Relaxed structures from a DFT study of interstitial As in ZrO2 (P21/c)

They can include metastable forms and reference structures, such as a clean host or a free molecule. Learned potentials proposed many of the starting structures, and made any amorphous part.

A periodic cell (AsO48Zr24, charge -3), relaxed in r2SCAN:
73
Lattice="6.0144 -5.2253 -5.2696 6.0144 5.2253 -5.2696 3.4302 0 10.5104" pbc="T T T"
O 8.557 0.952 -7.176
Zr 10.313 -0.161 -6.811
Zr 7.402 -2.86 -6.411
O 9.226 -1.944 -6.301
Zr 7.314 2.393 -6.325
O 11.267 1.365 -5.571
O 11.589 -1.323 -5.222
O 6.198 4.047 -5.224
O 6.279 -1.315 -5.148
O 8.159 -3.594 -4.594
As 9.211 0.186 -4.444
O 7.652 2.193 -4.276
Zr 9.795 -2.363 -4.201
Zr 9.792 2.783 -4.19
Zr 12.077 0.248 -3.831
Zr 6.844 0.164 -3.681
O 8.247 -1.696 -2.865
O 5.418 -3.883 -2.849
O 5.267 1.368 -2.698
O 10.664 1.473 -2.66
O 5.874 3.9 -2.563
O 5.721 -1.318 -2.497
O 11.051 -1.346 -2.531
O 7.736 -4.354 -1.86
O 12.888 0.895 -1.859
O 2.475 0.752 -1.819
O 7.654 0.834 -1.833
Zr 9.395 -0.253 -1.67
Zr 14.557 -0.208 -1.593
Zr 4.233 -0.23 -1.481
Zr 6.743 -2.708 -1.206
Zr 6.479 2.4 -1.135
O 8.28 3.432 -0.882
O 3.07 -1.807 -0.826
O 8.193 -1.466 -0.496
O 4.932 1.25 -0.102
O 10.085 1.246 -0.121
O 5.391 -1.259 0.126
O 10.624 -1.297 0.101
O 7.396 -3.511 0.784
O 7.274 1.695 0.791
O 12.423 1.725 0.774
Zr 9.023 -2.354 1.146
Zr 8.977 2.8 1.07
Zr 0.935 0.209 1.478
Zr 6.052 0.203 1.526
Zr 11.223 0.226 1.485
O 12.983 -0.833 1.746
O 2.718 -0.802 1.786
O 7.807 4.34 1.757
O 7.759 -0.928 1.935
O 9.685 -3.891 2.494
O 9.613 1.319 2.504
O 4.521 1.362 2.509
O 10.161 -1.325 2.741
O 10.123 3.844 2.712
O 4.998 -1.299 2.765
O 6.826 0.875 3.461
Zr 3.422 -0.221 3.71
Zr 8.548 -0.233 3.743
Zr 5.645 2.406 4.142
Zr 5.651 -2.82 4.162
O 7.386 3.464 4.407
O 7.371 -1.731 4.466
O 9.207 -3.928 5.078
O 9.128 1.226 5.139
O 4.077 1.27 5.125
O 4.55 -1.278 5.372
O 6.392 1.758 6.103
Zr 8.13 -2.418 6.346
Zr 8.151 2.849 6.357
Zr 5.223 0.203 6.758
O 6.925 -0.888 7.042

A periodic cell (AsO48Zr24, charge -1), relaxed in r2SCAN:
73
Lattice="6.0144 -5.2253 -5.2696 6.0144 5.2253 -5.2696 3.4302 0 10.5104" pbc="T T T"
O 8.491 0.877 -7.126
Zr 10.206 -0.173 -6.72
Zr 7.413 -2.88 -6.379
Zr 7.284 2.334 -6.367
O 9.016 -1.622 -5.975
O 10.934 1.325 -5.358
O 6.271 -1.331 -5.192
O 11.414 -1.187 -5.115
O 6.066 3.784 -5.03
O 8.179 1.637 -4.56
O 8.102 -3.419 -4.401
Zr 9.9 -2.343 -4.179
Zr 9.79 2.89 -4.18
Zr 7 0.173 -3.829
Zr 12.101 0.247 -3.72
O 8.697 -0.891 -3.41
O 5.54 1.342 -2.853
O 8.289 3.763 -2.933
O 10.536 1.379 -2.761
O 5.294 -3.875 -2.698
O 5.902 -1.356 -2.583
O 10.994 -1.328 -2.528
O 2.942 1.539 -2.385
O 5.661 3.885 -2.415
O 7.7 -4.332 -1.874
O 7.768 0.917 -1.869
O 12.868 0.935 -1.815
Zr 4.42 -0.046 -1.7
Zr 9.426 -0.22 -1.524
Zr 14.545 -0.257 -1.434
Zr 6.681 2.486 -1.171
Zr 6.483 -2.82 -1.113
O 3.085 -1.842 -0.912
O 8.225 -1.726 -0.814
O 8.131 3.749 -0.49
O 5.1 1.427 -0.232
As 2.555 -0.023 -0.064
O 10.08 1.291 -0.141
O 5.451 -1.25 0.036
O 10.55 -1.286 0.104
O 7.37 1.692 0.728
O 7.304 -3.548 0.766
O 12.398 1.736 0.787
Zr 8.993 -2.409 1.086
Zr 8.991 2.88 1.177
Zr 6.086 0.25 1.408
Zr 11.202 0.224 1.49
Zr 0.775 0.044 1.687
O 7.753 -0.945 1.785
O 12.867 -0.905 1.834
O 7.746 4.286 1.988
O 4.473 1.329 2.434
O 9.712 -3.94 2.536
O 9.628 1.324 2.492
O 10.089 -1.374 2.718
O 4.914 -1.286 2.697
O 10.131 3.884 2.798
O 6.869 0.942 3.239
Zr 8.526 -0.25 3.685
Zr 3.371 -0.259 3.754
Zr 5.623 -2.817 4.147
Zr 5.623 2.346 4.053
O 7.311 -1.68 4.47
O 7.236 3.53 4.511
O 9.213 1.174 5.086
O 4.051 1.279 5.128
O 9.152 -3.976 5.193
O 4.55 -1.269 5.379
O 6.49 1.449 5.699
Zr 8.138 -2.412 6.344
Zr 7.905 2.725 6.425
Zr 5.241 0.264 6.757
O 6.926 -0.881 7.111

A periodic cell (AsO48Zr24, charge +1), relaxed in r2SCAN:
73
Lattice="6.0144 -5.2253 -5.2696 6.0144 5.2253 -5.2696 3.4302 0 10.5104" pbc="T T T"
O 8.477 0.83 -7.062
Zr 10.212 -0.218 -6.759
Zr 7.281 -2.753 -6.373
Zr 7.307 2.362 -6.379
O 9.066 -1.755 -6.078
O 10.933 1.271 -5.367
O 6.266 -1.271 -5.183
O 11.432 -1.237 -5.161
O 6.114 3.876 -5.118
O 8.131 1.755 -4.467
O 8.1 -3.405 -4.374
Zr 9.898 -2.362 -4.169
Zr 9.918 2.752 -4.179
Zr 6.985 0.215 -3.788
Zr 6.691 -5.065 -3.653
Zr 12.111 0.209 -3.742
O 8.723 -0.83 -3.487
O 5.417 1.345 -2.795
O 10.524 1.333 -2.755
O 5.244 -3.851 -2.702
O 5.938 -1.377 -2.579
O 11.004 -1.353 -2.535
O 5.765 3.875 -2.486
O 7.632 -4.402 -1.832
O 7.693 0.859 -1.832
O 12.835 0.873 -1.817
O 2.604 0.956 -1.843
Zr 4.487 -0.166 -1.626
Zr 9.421 -0.223 -1.536
Zr 14.542 -0.232 -1.519
Zr 6.516 -2.847 -1.116
Zr 6.571 2.427 -1.124
O 3.09 -1.824 -0.901
O 8.255 -1.771 -0.856
O 8.272 3.509 -0.813
O 5.07 1.349 -0.162
O 10.076 1.273 -0.138
As 2.586 0.005 0.003
O 5.455 -1.278 0.067
O 10.553 -1.272 0.099
O 7.251 -3.484 0.808
O 7.305 1.754 0.812
O 12.378 1.766 0.813
Zr 8.982 -2.399 1.083
Zr 9.006 2.84 1.1
Zr 6.087 0.231 1.481
Zr 11.21 0.222 1.496
O 2.567 -0.954 1.834
O 7.796 -0.871 1.776
O 12.934 -0.865 1.797
O 7.825 4.36 1.818
O 9.664 -3.879 2.526
O 4.465 1.327 2.469
O 9.628 1.352 2.495
O 4.951 -1.347 2.703
O 10.106 -1.334 2.716
O 10.149 3.898 2.763
O 6.791 0.867 3.412
Zr 3.409 -0.202 3.725
Zr 8.52 -0.207 3.701
Zr 5.632 -2.827 4.147
Zr 5.607 2.385 4.131
O 7.362 -1.737 4.424
O 7.309 3.47 4.419
O 9.199 1.237 5.121
O 4.027 1.258 5.135
O 9.164 -3.948 5.162
O 4.573 -1.258 5.364
O 6.345 1.71 6.042
Zr 8.098 -2.379 6.346
Zr 8.043 2.795 6.354
Zr 5.19 0.201 6.776
O 6.978 -0.83 7.067

A periodic cell (AsO48Zr24, charge +3), relaxed in r2SCAN:
73
Lattice="6.0144 -5.2253 -5.2696 6.0144 5.2253 -5.2696 3.4302 0 10.5104" pbc="T T T"
O 8.482 0.882 -7.065
Zr 10.211 -0.182 -6.79
Zr 7.313 2.414 -6.377
O 9.117 -1.748 -6.055
O 10.864 1.262 -5.325
O 11.509 -1.217 -5.195
O 6.19 3.894 -5.14
O 6.498 -1.481 -4.802
O 8.239 -3.493 -4.445
O 8.058 1.781 -4.439
Zr 10.136 -2.401 -4.272
Zr 9.813 2.84 -4.14
Zr 12.082 0.262 -3.701
Zr 6.793 0.45 -3.708
O 8.603 -0.958 -3.469
As 7.423 -2.288 -3.379
O 5.261 -3.859 -2.721
O 5.287 1.434 -2.734
O 10.456 1.352 -2.714
O 10.953 -1.3 -2.556
O 5.777 3.906 -2.533
O 5.756 -1.199 -2.442
O 7.685 0.904 -1.86
O 2.492 0.902 -1.824
O 12.817 0.915 -1.801
O 7.576 -4.462 -1.748
Zr 4.178 -0.208 -1.494
Zr 9.417 -0.173 -1.47
Zr 14.535 -0.204 -1.529
Zr 6.543 2.434 -1.126
Zr 6.418 -2.847 -1.006
O 3.035 -1.745 -0.815
O 8.189 -1.724 -0.85
O 8.264 3.456 -0.846
O 4.94 1.28 -0.135
O 10.037 1.281 -0.105
O 5.343 -1.272 0.139
O 10.514 -1.255 0.115
O 7.202 -3.427 0.846
O 12.315 1.747 0.81
O 7.189 1.793 0.821
Zr 8.953 -2.391 1.094
Zr 8.944 2.862 1.104
Zr 6.034 0.204 1.502
Zr 11.14 0.223 1.545
Zr 0.813 0.061 1.58
O 12.879 -0.851 1.811
O 2.611 -0.844 1.792
O 7.781 -0.825 1.76
O 7.785 4.398 1.81
O 9.606 -3.86 2.497
O 4.463 1.377 2.495
O 9.583 1.373 2.514
O 4.954 -1.329 2.743
O 10.098 3.906 2.744
O 10.071 -1.318 2.801
O 6.745 0.878 3.422
Zr 3.36 -0.188 3.734
Zr 8.432 -0.15 3.65
Zr 5.591 -2.8 4.148
Zr 10.777 -2.844 4.058
Zr 5.573 2.416 4.148
O 7.305 3.497 4.421
O 7.454 -1.747 4.476
O 9.153 1.183 5.139
O 3.99 1.293 5.133
O 9.297 -3.984 5.17
O 4.533 -1.252 5.368
O 6.312 1.743 6.048
Zr 7.984 2.862 6.347
Zr 7.933 -2.419 6.403
Zr 5.135 0.219 6.766
O 6.882 -0.849 7.082

A periodic cell (AsO48Zr24, charge +5), relaxed in r2SCAN:
73
Lattice="6.0144 -5.2253 -5.2696 6.0144 5.2253 -5.2696 3.4302 0 10.5104" pbc="T T T"
O 8.431 0.812 -7.043
Zr 10.152 -0.259 -6.84
O 9.097 -1.833 -6.06
O 6.248 -1.222 -5.182
O 11.516 -1.215 -5.242
O 10.692 1.173 -5.222
O 6.204 3.947 -5.182
O 8 1.79 -4.408
Zr 10.161 -2.389 -4.332
O 8.017 -3.287 -4.204
Zr 9.671 2.895 -4.068
Zr 6.811 0.322 -3.819
Zr 12.078 0.21 -3.649
O 8.64 -0.999 -3.45
O 5.213 -3.948 -2.658
As 7.85 -2.394 -2.693
O 5.323 1.276 -2.742
O 10.461 1.401 -2.693
O 6.212 -1.651 -2.636
O 10.98 -1.286 -2.566
O 5.791 3.851 -2.57
O 7.628 -4.015 -1.908
O 7.694 0.838 -1.872
O 12.815 0.908 -1.803
O 2.414 0.845 -1.658
Zr 14.539 -0.21 -1.545
Zr 4.086 -0.141 -1.479
Zr 9.498 -0.048 -1.496
Zr 6.576 2.389 -1.169
O 8.24 -1.804 -1.067
O 8.231 3.561 -0.872
Zr 6.042 -2.927 -0.794
O 3.079 -1.805 -0.802
O 4.951 1.279 -0.139
O 10.053 1.336 -0.096
O 5.313 -1.261 0.121
O 10.452 -1.238 0.081
O 7.174 -3.479 0.774
O 7.213 1.797 0.786
O 12.352 1.77 0.818
Zr 8.98 -2.434 1.098
Zr 8.957 2.866 1.101
Zr 0.719 0.098 1.524
Zr 6.091 0.228 1.53
Zr 11.16 0.232 1.516
O 7.774 -0.876 1.711
O 12.871 -0.894 1.794
O 2.544 -0.742 1.828
O 7.793 4.389 1.823
O 9.63 -3.858 2.502
O 4.427 1.43 2.501
O 9.582 1.365 2.495
O 4.902 -1.278 2.742
O 10.07 -1.344 2.705
O 10.124 3.899 2.72
O 6.752 0.867 3.424
Zr 3.429 -0.172 3.747
Zr 8.507 -0.178 3.693
Zr 10.698 -2.726 4.123
Zr 10.739 2.407 4.103
Zr 5.621 -2.764 4.161
Zr 5.604 2.425 4.154
O 7.364 -1.735 4.428
O 7.311 3.501 4.438
O 4.002 1.291 5.149
O 9.138 1.296 5.115
O 9.241 -3.94 5.175
O 4.546 -1.219 5.368
O 6.318 1.734 6.086
Zr 8.046 -2.443 6.301
Zr 8.03 2.806 6.328
Zr 5.178 0.204 6.794
O 7.059 -0.837 7.137

A periodic cell (AsO48Zr24, charge -2, atomic moments summing to 0.7 μB), relaxed in r2SCAN:
73
Lattice="6.0144 -5.2253 -5.2696 6.0144 5.2253 -5.2696 3.4302 0 10.5104" pbc="T T T"
O 8.572 0.958 -7.162
Zr 10.294 -0.185 -6.807
Zr 7.393 -2.861 -6.404
O 9.221 -1.951 -6.282
Zr 7.34 2.409 -6.345
O 11.159 1.369 -5.504
O 11.564 -1.312 -5.218
O 6.23 4.009 -5.2
O 6.254 -1.325 -5.145
O 8.174 -3.624 -4.603
As 9.11 0.104 -4.431
O 7.855 2.126 -4.319
Zr 9.845 -2.441 -4.201
Zr 9.845 2.868 -4.167
Zr 12.075 0.235 -3.805
Zr 6.782 0.147 -3.67
O 8.3 -1.661 -2.97
O 5.409 -3.881 -2.814
O 5.267 1.389 -2.705
O 10.633 1.487 -2.692
O 5.879 3.896 -2.565
O 5.727 -1.328 -2.487
O 11.043 -1.34 -2.545
O 7.729 -4.344 -1.852
O 12.871 0.884 -1.856
O 2.479 0.776 -1.841
O 7.633 0.825 -1.832
Zr 9.377 -0.25 -1.672
Zr 14.562 -0.209 -1.586
Zr 4.228 -0.214 -1.493
Zr 6.67 -2.755 -1.171
Zr 6.492 2.408 -1.135
O 8.279 3.444 -0.882
O 3.087 -1.768 -0.83
O 8.186 -1.533 -0.563
O 4.95 1.248 -0.104
O 10.075 1.249 -0.13
O 10.609 -1.291 0.095
O 5.403 -1.243 0.132
O 7.356 -3.514 0.785
O 7.277 1.717 0.793
O 12.411 1.723 0.772
Zr 9.015 -2.361 1.129
Zr 8.987 2.809 1.072
Zr 0.928 0.215 1.487
Zr 6.09 0.212 1.532
Zr 11.207 0.225 1.486
O 2.729 -0.784 1.794
O 12.972 -0.834 1.76
O 7.809 4.346 1.763
O 7.782 -0.912 1.914
O 9.67 -3.885 2.495
O 9.626 1.329 2.508
O 4.537 1.355 2.515
O 10.163 -1.324 2.742
O 10.13 3.858 2.714
O 5.004 -1.288 2.762
O 6.846 0.889 3.461
Zr 3.423 -0.212 3.725
Zr 8.557 -0.229 3.75
Zr 5.646 2.413 4.145
Zr 5.646 -2.822 4.156
O 7.384 3.479 4.415
O 7.366 -1.734 4.454
O 9.204 -3.949 5.098
O 4.073 1.276 5.127
O 9.181 1.242 5.155
O 4.552 -1.275 5.369
O 6.39 1.759 6.087
Zr 8.109 -2.425 6.348
Zr 8.127 2.86 6.354
Zr 5.219 0.21 6.754
O 6.936 -0.873 7.033

A periodic cell (AsO48Zr24, atomic moments summing to 0.7 μB), relaxed in r2SCAN:
73
Lattice="6.0144 -5.2253 -5.2696 6.0144 5.2253 -5.2696 3.4302 0 10.5104" pbc="T T T"
O 8.497 0.86 -7.108
Zr 10.211 -0.206 -6.744
Zr 7.329 -2.809 -6.376
Zr 7.303 2.342 -6.378
O 9.031 -1.664 -6.007
O 10.936 1.284 -5.363
O 6.262 -1.288 -5.183
O 11.427 -1.225 -5.137
O 6.102 3.837 -5.083
O 8.164 1.67 -4.526
O 8.098 -3.409 -4.402
Zr 9.891 -2.35 -4.17
Zr 9.872 2.8 -4.168
Zr 6.99 0.199 -3.802
Zr 12.11 0.224 -3.731
O 8.697 -0.873 -3.431
O 8.454 4.019 -3.184
O 5.47 1.342 -2.82
O 10.531 1.348 -2.758
O 5.267 -3.861 -2.697
O 5.916 -1.364 -2.573
O 10.995 -1.34 -2.533
O 5.729 3.88 -2.453
O 2.786 1.283 -2.155
O 7.739 0.912 -1.859
O 7.67 -4.349 -1.846
O 12.859 0.909 -1.828
Zr 4.434 -0.109 -1.668
Zr 9.419 -0.222 -1.528
Zr 14.554 -0.236 -1.489
Zr 6.495 -2.833 -1.111
Zr 6.597 2.437 -1.126
O 3.072 -1.824 -0.879
O 8.225 -1.729 -0.82
O 8.198 3.607 -0.661
O 5.075 1.377 -0.184
As 2.541 0.011 -0.056
O 10.081 1.279 -0.139
O 5.432 -1.269 0.06
O 10.551 -1.282 0.101
O 7.275 -3.518 0.785
O 7.337 1.708 0.778
O 12.398 1.732 0.792
Zr 8.982 -2.403 1.086
Zr 9.003 2.856 1.132
Zr 6.083 0.233 1.455
Zr 11.211 0.217 1.493
Zr 0.736 0.117 1.663
O 7.77 -0.915 1.791
O 12.893 -0.918 1.827
O 7.79 4.32 1.89
O 9.67 -3.91 2.531
O 4.462 1.32 2.455
O 9.633 1.335 2.491
O 10.095 -1.354 2.718
O 4.954 -1.325 2.707
O 10.152 3.896 2.775
O 6.831 0.907 3.33
Zr 3.396 -0.238 3.738
Zr 8.521 -0.229 3.696
Zr 5.635 -2.826 4.148
Zr 5.617 2.368 4.093
O 7.335 -1.704 4.454
O 7.277 3.519 4.454
O 9.204 1.217 5.102
O 4.041 1.272 5.134
O 9.155 -3.953 5.182
O 4.562 -1.267 5.368
O 6.434 1.593 5.857
Zr 8.118 -2.395 6.349
Zr 8.011 2.777 6.364
Zr 5.214 0.245 6.763
O 6.94 -0.877 7.092

A periodic cell (AsO48Zr24, charge +2, atomic moments summing to 0.7 μB), relaxed in r2SCAN:
73
Lattice="6.0144 -5.2253 -5.2696 6.0144 5.2253 -5.2696 3.4302 0 10.5104" pbc="T T T"
O 8.479 0.863 -7.062
Zr 10.207 -0.208 -6.815
Zr 7.299 -2.787 -6.377
Zr 7.307 2.403 -6.379
O 9.105 -1.768 -6.076
O 10.801 1.254 -5.327
O 11.501 -1.209 -5.224
O 6.202 3.941 -5.158
O 6.254 -1.27 -5.107
O 8.159 -3.51 -4.424
O 8.017 1.766 -4.427
Zr 10.106 -2.401 -4.309
Zr 9.736 2.842 -4.115
Zr 6.806 0.282 -3.75
Zr 12.073 0.257 -3.72
O 8.628 -0.863 -3.511
O 5.297 1.386 -2.753
O 5.282 -3.873 -2.702
As 8.002 -2.569 -2.747
O 10.459 1.361 -2.722
O 10.975 -1.321 -2.571
O 5.669 -1.254 -2.475
O 5.795 3.891 -2.548
O 7.645 -4.385 -1.777
O 2.444 0.914 -1.802
O 7.668 0.862 -1.845
O 12.796 0.894 -1.815
Zr 4.138 -0.178 -1.522
Zr 14.527 -0.196 -1.541
Zr 9.45 -0.119 -1.518
Zr 6.539 2.4 -1.16
Zr 6.218 -2.777 -0.98
O 8.252 3.459 -0.851
O 3.027 -1.747 -0.804
O 8.162 -1.683 -0.841
O 4.948 1.28 -0.155
O 10.047 1.299 -0.106
O 10.507 -1.244 0.08
O 5.305 -1.256 0.154
O 7.164 -3.418 0.808
O 7.201 1.782 0.813
O 12.363 1.761 0.821
Zr 8.958 -2.39 1.09
Zr 8.945 2.853 1.111
Zr 0.79 0.11 1.537
Zr 6.081 0.206 1.533
Zr 11.175 0.237 1.518
O 2.574 -0.851 1.823
O 7.789 -0.865 1.798
O 12.908 -0.853 1.79
O 7.782 4.403 1.791
O 9.573 -3.847 2.511
O 4.513 1.336 2.484
O 9.599 1.359 2.506
O 4.939 -1.34 2.749
O 10.104 -1.333 2.735
O 10.082 3.903 2.743
O 6.793 0.867 3.447
Zr 3.406 -0.231 3.749
Zr 8.518 -0.205 3.727
Zr 5.609 2.404 4.137
Zr 5.621 -2.795 4.172
O 7.322 3.496 4.414
O 7.36 -1.735 4.451
O 3.992 1.297 5.122
O 9.145 1.271 5.133
O 9.221 -3.952 5.174
O 4.516 -1.244 5.38
O 6.31 1.764 6.062
Zr 8.03 2.829 6.337
Zr 8.05 -2.367 6.384
Zr 5.132 0.24 6.781
O 6.85 -0.84 7.065

A periodic cell (AsO48Zr24, charge +4, atomic moments summing to 0.8 μB), relaxed in r2SCAN:
73
Lattice="6.0144 -5.2253 -5.2696 6.0144 5.2253 -5.2696 3.4302 0 10.5104" pbc="T T T"
O 8.431 0.815 -7.035
Zr 10.158 -0.249 -6.824
Zr 7.303 2.409 -6.398
O 9.101 -1.844 -6.094
O 6.236 -1.221 -5.196
O 11.481 -1.225 -5.216
O 10.72 1.196 -5.241
O 6.202 3.957 -5.176
O 7.991 1.814 -4.408
O 7.971 -3.33 -4.31
Zr 10.093 -2.403 -4.305
Zr 9.686 2.884 -4.088
Zr 6.829 0.31 -3.81
Zr 12.052 0.208 -3.66
O 8.646 -0.831 -3.53
O 5.208 -3.937 -2.662
As 8.013 -2.409 -2.674
O 6.305 -1.683 -2.666
O 5.316 1.281 -2.73
O 10.456 1.395 -2.696
O 10.951 -1.309 -2.553
O 5.791 3.861 -2.557
O 7.627 -4.084 -1.886
O 7.681 0.868 -1.853
O 12.797 0.892 -1.799
O 2.408 0.834 -1.683
Zr 14.526 -0.215 -1.549
Zr 4.087 -0.134 -1.477
Zr 9.469 -0.048 -1.498
Zr 6.55 2.399 -1.157
O 8.155 -1.735 -0.947
O 8.221 3.558 -0.857
Zr 6.106 -2.907 -0.828
O 3.063 -1.789 -0.81
O 4.937 1.286 -0.13
O 10.05 1.334 -0.099
O 5.314 -1.255 0.105
O 10.465 -1.235 0.079
O 7.178 -3.493 0.791
O 7.217 1.781 0.79
O 12.35 1.78 0.828
Zr 8.977 -2.418 1.095
Zr 8.951 2.865 1.103
Zr 0.733 0.128 1.523
Zr 6.088 0.223 1.531
Zr 11.168 0.232 1.516
O 7.767 -0.891 1.752
O 12.886 -0.878 1.789
O 2.55 -0.757 1.822
O 7.769 4.373 1.826
O 9.626 -3.865 2.495
O 4.478 1.369 2.49
O 9.585 1.365 2.495
O 4.906 -1.301 2.739
O 10.08 -1.342 2.701
O 10.116 3.899 2.719
O 6.771 0.87 3.433
Zr 3.42 -0.184 3.738
Zr 8.514 -0.185 3.7
Zr 10.696 -2.744 4.126
Zr 5.607 2.415 4.15
Zr 5.623 -2.771 4.163
O 7.356 -1.735 4.435
O 7.313 3.493 4.442
O 4.001 1.295 5.134
O 9.139 1.298 5.12
O 9.192 -3.947 5.159
O 4.542 -1.221 5.37
O 6.319 1.738 6.094
Zr 8.069 -2.444 6.308
Zr 8.04 2.811 6.339
Zr 5.178 0.206 6.79
O 7.075 -0.838 7.138

A periodic cell (AsO48Zr24, charge +4, atomic moments summing to 0.8 μB), relaxed in r2SCAN:
73
Lattice="6.0144 -5.2253 -5.2696 6.0144 5.2253 -5.2696 3.4302 0 10.5104" pbc="T T T"
O 8.478 0.816 -7.044
Zr 10.217 -0.256 -6.883
Zr 7.341 -2.831 -6.382
O 9.127 -1.812 -6.129
O 10.884 1.333 -5.481
O 6.284 -1.293 -5.178
O 11.394 -1.215 -5.177
O 6.311 3.935 -5.19
O 8.129 1.808 -4.461
O 8.067 -3.445 -4.431
Zr 9.791 -2.395 -4.162
Zr 6.903 0.118 -3.779
Zr 12.13 0.211 -3.728
O 8.664 -0.851 -3.446
O 5.373 -3.898 -2.763
O 5.385 1.337 -2.718
O 10.508 1.264 -2.713
Zr 8.933 2.541 -2.68
O 5.888 -1.332 -2.56
O 11.008 -1.367 -2.525
O 5.859 3.844 -2.55
O 7.71 -4.401 -1.867
O 7.766 1.024 -1.904
O 2.49 0.809 -1.783
O 12.845 0.861 -1.84
Zr 4.27 -0.095 -1.669
Zr 14.593 -0.208 -1.564
Zr 9.506 -0.324 -1.492
Zr 6.628 -2.865 -1.22
O 3.142 -1.867 -1.087
Zr 6.316 2.43 -0.992
O 8.24 3.459 -0.955
O 8.236 -1.729 -0.828
O 10.05 1.283 -0.16
O 4.873 1.235 -0.083
O 5.372 -1.305 0.007
O 10.569 -1.273 0.115
As 4.017 -2.426 0.277
O 7.228 -3.508 0.732
O 7.212 1.726 0.791
O 12.37 1.778 0.858
Zr 8.967 -2.406 1.123
Zr 8.987 2.817 1.09
Zr 0.887 0.214 1.471
Zr 11.204 0.208 1.509
Zr 6.051 0.208 1.573
O 2.666 -0.857 1.735
O 7.727 -0.923 1.821
O 12.963 -0.851 1.754
O 7.8 4.341 1.762
O 9.636 -3.888 2.503
O 9.592 1.333 2.489
O 4.485 1.351 2.537
O 10.103 -1.345 2.714
O 10.126 3.854 2.71
O 4.846 -1.397 2.872
O 6.794 0.836 3.443
Zr 8.538 -0.247 3.717
Zr 3.493 -0.036 3.797
Zr 10.664 2.359 4.065
Zr 5.717 -2.827 4.201
Zr 5.704 2.419 4.172
O 7.405 -1.772 4.443
O 7.425 3.465 4.414
O 9.195 -3.97 5.125
O 9.233 1.239 5.148
O 4.092 1.338 5.183
O 4.491 -1.231 5.408
O 6.414 1.759 6.09
Zr 8.136 2.829 6.33
Zr 8.127 -2.416 6.36
Zr 5.209 0.221 6.771
O 6.992 -0.802 6.991

A periodic cell (AsO48Zr24, charge +3), relaxed in r2SCAN:
73
Lattice="6.0144 -5.2253 -5.2696 6.0144 5.2253 -5.2696 3.4302 0 10.5104" pbc="T T T"
O 8.531 0.845 -7.106
Zr 10.279 -0.237 -6.842
Zr 7.443 -2.825 -6.355
Zr 7.435 2.423 -6.377
O 9.138 -1.767 -6.122
O 10.915 1.242 -5.428
O 11.454 -1.283 -5.235
O 6.308 3.961 -5.165
O 6.237 -1.231 -5.142
O 8.145 1.772 -4.451
O 8.106 -3.446 -4.428
Zr 9.875 -2.412 -4.205
Zr 9.879 2.832 -4.22
Zr 12.061 0.138 -3.829
Zr 6.952 0.223 -3.776
O 8.732 -0.8 -3.562
O 5.335 -3.883 -2.779
O 5.371 1.343 -2.781
O 10.549 1.336 -2.755
O 5.864 -1.368 -2.559
O 11.05 -1.34 -2.622
O 5.838 3.882 -2.568
O 2.569 0.869 -1.85
O 12.947 1.019 -1.935
O 7.646 -4.41 -1.801
O 7.665 0.806 -1.813
Zr 9.445 -0.111 -1.7
Zr 4.31 -0.205 -1.573
Zr 6.417 -2.861 -1.183
Zr 6.506 2.401 -1.151
O 8.362 -1.883 -1.097
Zr 11.51 2.419 -1.037
O 3.143 -1.75 -0.867
O 8.291 3.421 -0.897
O 4.931 1.267 -0.171
O 10.63 -1.261 -0.075
O 10.044 1.244 -0.12
O 5.457 -1.277 0.046
As 9.302 -2.407 0.28
O 7.136 -3.423 0.801
O 12.384 1.739 0.766
O 7.216 1.806 0.814
Zr 8.955 2.843 1.073
Zr 6.071 0.218 1.45
Zr 0.924 0.215 1.508
Zr 11.215 0.212 1.537
O 2.684 -0.844 1.747
O 12.921 -0.889 1.758
O 7.804 -0.792 1.755
O 7.825 4.39 1.775
Zr 8.081 -2.678 2.446
O 4.53 1.334 2.447
O 9.649 1.362 2.503
O 9.67 -3.975 2.555
O 5.013 -1.382 2.692
O 10.171 3.864 2.704
O 10.046 -1.371 2.827
O 6.844 0.825 3.413
Zr 3.381 -0.246 3.626
Zr 8.643 -0.054 3.75
Zr 8.665 4.925 3.736
Zr 5.792 2.383 3.994
O 7.422 -1.798 4.263
O 7.433 3.472 4.382
O 4.101 1.317 4.988
O 9.216 -3.948 5.105
O 9.261 1.333 5.142
O 4.551 -1.222 5.33
O 6.386 1.756 5.992
Zr 8.15 -2.411 6.324
Zr 8.132 2.827 6.349
Zr 5.278 0.227 6.768
O 6.971 -0.866 6.982
